Monoclinic In8AlGaSb10 from first principles

This crystal was built from In4GaSb5 (Imm2; itself made from GaAl4Sb5 by substitution) by replacing 50% of the Ga by Al in an ordered pattern.

We optimised the atoms and lattice with plane-wave r2SCAN in VASP, keeping the symmetry. We then ran the hybrid HSE06 (VASP) on the result. For comparison we relaxed it with PBE (GPAW).

Computing times, on virtual CPUs of a shared server
Method | k-points | One run
r2SCAN (VASP) | 3×3×3 | not given
r2SCAN (GPAW) | 3×3×3 | 58 min on 8 CPUs
PBE (GPAW) | 3×3×3 | 18 min on 8 CPUs
r2SCAN+D4 (VASP) | 3×3×3 | not given
HSE06 (VASP) | 2×2×2 | not given
One run is the wall time to compute the 20-atom cell from scratch, at fixed geometry with those k-points, plus any analysis of its bands, orbitals and charges, which differs between methods.

data_In8AlGaSb10
_symmetry_space_group_name_H-M 'Cm'
_symmetry_Int_Tables_number 8
_cell_length_a 7.929
_cell_length_b 22.884
_cell_length_c 7.929
_cell_angle_alpha 90
_cell_angle_beta 109.44
_cell_angle_gamma 90
loop_
_atom_site_label
_atom_site_fract_x
_atom_site_fract_y
_atom_site_fract_z
Al1 0.0007 0 0.9991
Ga1 0.5011 0 0.4986
In1 0.0007 0.097 0.4999
In2 0.0002 0.4031 0.9993
In3 0.4992 0.3023 0.0009
In4 0.499 0.1974 0.5009
Sb1 0.6366 0 0.8611
Sb2 0.1387 0 0.3632
Sb3 0.1218 0.0949 0.8783
Sb4 0.1219 0.4054 0.3781
Sb5 0.1217 0.2 0.3782
Sb6 0.1219 0.3001 0.8783

Al has 4 Sb at 2.68 to 2.73 Å; In has 4 Sb at 2.82 to 2.84 Å; Ga has 4 Sb at 2.67 to 2.71 Å.

Method | Band gap (eV) | Formation energy (eV/atom) | Volume per atom (Å³)
r2SCAN | 0.18 | −0.236 | 33.92
HSE06 | 0.50 | n/a | n/a
PBE | 0.00 | −0.134 | 34.79

The r2SCAN gap is so narrow that the bands may be crossed or inverted.

At 0 K, the machine-learned potential MACE-MPA-0+D3(BJ) finds no imaginary vibration in a supercell of 80 atoms.